Tetragonal Ba2SnPbO6 from first principles

Ba2SnPbO6 was modelled from BaPbO3 (I4/mcm) by replacing 50% of the Pb by Sn in an ordered pattern.

VASP relaxed the cell in PBEsol, with PBE PAW potentials (O, Sn_d, Ba_sv_GW, Pb_d), a 520 eV cutoff, Gaussian smearing of 0.02 eV. That geometry also served for the hybrid PBE0@PBE (GPAW). A copy was also relaxed with the machine-learned potential SevenNet-l3i5.

Computing times, on virtual CPUs of a shared server
Method | k-points | One run
PBEsol (VASP) | 6×6×6 | not given
mBJ (VASP) | 6×6×6 | not given
PBE0@PBE (GPAW) | 3×3×3 | 1.8 min on 4 CPUs
SevenNet-l3i5 | n/a | under 1 s on 1 CPU
One run is the wall time to compute the 10-atom cell from scratch, at fixed geometry with those k-points, plus any analysis of its bands, orbitals and charges, which differs between methods.

The PBE0@PBE k-mesh misses a band edge, which was reached by a step of 0.15 eV along the PBEsol bands. Spin-orbit coupling is left out of the properties listed below, though the crystal holds Pb.

The crystal is tetragonal (I4/m). Its primitive cell in JSON:
{"lattice_angstrom": [[-2.9519, 2.9519, 4.2579], [2.9519, -2.9519, 4.2579], [2.9519, 2.9519, -4.2579]], "species": ["O", "O", "O", "O", "O", "O", "Ba", "Ba", "Sn", "Pb"], "fractional": [[0.7132, 0.2012, 0.9144], [0.2012, 0.2868, 0.488], [0.7988, 0.7132, 0.512], [0.2868, 0.7988, 0.0856], [0.7559, 0.7559, 0.0], [0.2441, 0.2441, 0.0], [0.25, 0.75, 0.5], [0.75, 0.25, 0.5], [0.0, 0.0, 0.0], [0.5, 0.5, 0.0]]}

At 0 K, PBEsol finds a vibration that is very soft or unstable, though PBEsol in the program Quantum ESPRESSO finds no imaginary vibration at the zone centre.

Band gap (eV): PBEsol gives 0.37, PBE0@PBE gives 1.87
Formation energy (eV/atom): PBEsol gives −2.076, SevenNet-l3i5 gives −1.930
Volume per atom (Å³): PBEsol gives 14.84, SevenNet-l3i5 gives 15.61
Harmonic-mean electron mass (m_e): PBEsol gives 0.332

In PBEsol the gap is indirect; the valence edge is mainly O p.